Computed properties of Co5CuAl6 (Cmmm)

The starting structure is a calculated one from the Alexandria database (agm006133011).

The geometry is from PBEsol (420 eV cutoff) under symmetry constraints. Values from the hybrid HSE06, the machine-learned potential SevenNet-0 and r2SCAN follow a separate relaxation.

Computing times, on virtual CPUs of a shared AMD EPYC server
Method | k-points | One run
PBEsol | 8×8×5 | 2.4 min on 2 CPUs
r2SCAN | 8×8×5 | 2.1 min on 2 CPUs
HISS | 8×8×5 | 2.2 min on 16 CPUs
HSE06 | 8×8×5 | 72 s on 16 CPUs
SevenNet-0 | n/a | under 1 s on 1 CPU
PBEsol+DMFT (w2dynamics) | 10×6×10 | not given
One run is the wall time to compute the 12-atom cell from scratch, at fixed geometry with those k-points, plus any analysis of its bands, orbitals and charges, which differs between methods. DMFT's k-points and times are for primitive cells, which can have fewer atoms, and one run covers its bands and all the iterations of its loop.

HSE06 tends to make a metal's bands too wide and its moments too large, so a GGA is often nearer to measurement. The density of states is a broadened average over interpolated bands, and can be 20% or more from the value at the Fermi level itself. The spins were started parallel, and another order may lie lower.

data_Co5CuAl6
_symmetry_space_group_name_H-M 'Cmmm'
_symmetry_Int_Tables_number 65
_cell_length_a 4.041
_cell_length_b 12.135
_cell_length_c 5.637
_cell_angle_alpha 90
_cell_angle_beta 90
_cell_angle_gamma 90
loop_
_atom_site_label
_atom_site_fract_x
_atom_site_fract_y
_atom_site_fract_z
Al1 0 0.5 0.2448
Al2 0 0.1697 0.2477
Co1 0 0 0
Co2 0 0.3351 0
Co3 0 0.3342 0.5
Cu1 0 0 0.5

Formation energy (eV/atom): PBEsol gives −0.535, SevenNet-0 gives −0.566
Spin moment per atom (μB): PBEsol gives 0.05, HSE06 gives 0.37, r2SCAN gives 0.22
Volume per atom (Å³): PBEsol gives 11.52, SevenNet-0 gives 11.89
Bulk modulus (GPa): PBEsol gives 178, SevenNet-0 gives 170
Density of states within 0.4 eV of E_F (states/eV per atom): PBEsol gives 0.55, HSE06 gives 0.26, r2SCAN gives 0.35
Shear modulus (GPa): PBEsol gives 79, SevenNet-0 gives 58

It has no band gap in PBEsol, and the states at the Fermi level are mainly Co d. It has none in HISS or HSE06 either. The force field EAM disagrees on the volume per atom, giving 13.15 Å³. Dynamical mean-field theory (PBEsol+DMFT in w2dynamics; U = 7.3 eV and J = 0.88 eV on Co d) describes the paramagnet at 600 K. Such results depend on U and J. The paramagnet is a Fermi liquid. It has a mass enhancement of 1.5 and no large unscreened d moment.

At 0 K, SevenNet-0 finds no imaginary vibration at the zone centre.